Relaxed structures: Sr2FeWO6

In Sr2FeWO6, the spins of the Fe atoms were started parallel, alternating in sign from one plane of Fe to the next, or absent. The atoms, the lattice and the sizes of the moments relaxed in each state.

Sr2FeWO6 (Fm-3m), spins ferromagnetic, unstable to distortion according to a learned potential, relaxed in PBEsol (VASP) (doubtful):
{"group": "Fm-3m", "cell": {"a": 7.775}, "sites": [["Fe", "4a", 0, 0, 0], ["O", "24e", 0, 0, 0.2513], ["Sr", "8c", 0.25, 0.25, 0.25], ["W", "4b", 0, 0, 0.5]]}

Sr2FeWO6 (Fm-3m), spins ferromagnetic, unstable to distortion according to a learned potential, relaxed in LDA+U (GPAW) (doubtful):
{"group": "Fm-3m", "cell": {"a": 7.81}, "sites": [["Fe", "4b", 0, 0, 0.5], ["O", "24e", 0, 0, 0.2446], ["Sr", "8c", 0.25, 0.25, 0.25], ["W", "4a", 0, 0, 0]]}

Sr2FeWO6 (started in Fm-3m), spins alternating (001) planes, relaxed in PBEsol (VASP):
{"group": "I4/mmm", "cell": {"a": 5.519, "c": 7.772}, "sites": [["Fe", "2b", 0, 0, 0.5], ["O", "4e", 0, 0, 0.2489], ["O", "8h", 0.2478, 0.2478, 0], ["Sr", "4d", 0, 0.5, 0.25], ["W", "2a", 0, 0, 0]]}

Sr2FeWO6 (started in Fm-3m), spins alternating (111) planes, relaxed in PBEsol (VASP):
{"group": "R-3m", "cell": {"a": 5.458, "c": 26.737}, "sites": [["Fe", "3a", 0, 0, 0], ["Fe", "3b", 0, 0, 0.5], ["O", "18h", 0.0004, 0.5002, 0.125], ["O", "18h", 0.0004, 0.5002, 0.6251], ["Sr", "6c", 0, 0, 0.125], ["Sr", "6c", 0, 0, 0.375], ["W", "6c", 0, 0, 0.25]]}

Sr2FeWO6 (started in Fm-3m), spins alternating (111) planes, relaxed in BEEF-vdW (VASP):
{"group": "R-3m", "cell": {"a": 5.684, "c": 13.927}, "sites": [["Fe", "3b", 0, 0, 0.5], ["O", "18h", 0.0109, 0.5054, 0.7474], ["Sr", "6c", 0, 0, 0.2497], ["W", "3a", 0, 0, 0]]}

Sr2FeWO6 (Fm-3m), no spin, relaxed in PBEsol (VASP) (doubtful):
{"group": "Fm-3m", "cell": {"a": 7.719}, "sites": [["Fe", "4b", 0, 0, 0.5], ["O", "24e", 0, 0, 0.2503], ["Sr", "8c", 0.25, 0.25, 0.25], ["W", "4a", 0, 0, 0]]}

Sr2FeWO6 (Fm-3m), no spin, relaxed in LDA+U (GPAW):
{"group": "Fm-3m", "cell": {"a": 7.675}, "sites": [["Fe", "4a", 0, 0, 0], ["O", "24e", 0, 0, 0.2528], ["Sr", "8c", 0.25, 0.25, 0.25], ["W", "4b", 0, 0, 0.5]]}

Sr2FeWO6 (Fm-3m), no spin, relaxed in BEEF-vdW (VASP):
{"group": "Fm-3m", "cell": {"a": 7.868}, "sites": [["Fe", "4a", 0, 0, 0], ["O", "24e", 0, 0, 0.2527], ["Sr", "8c", 0.25, 0.25, 0.25], ["W", "4b", 0, 0, 0.5]]}
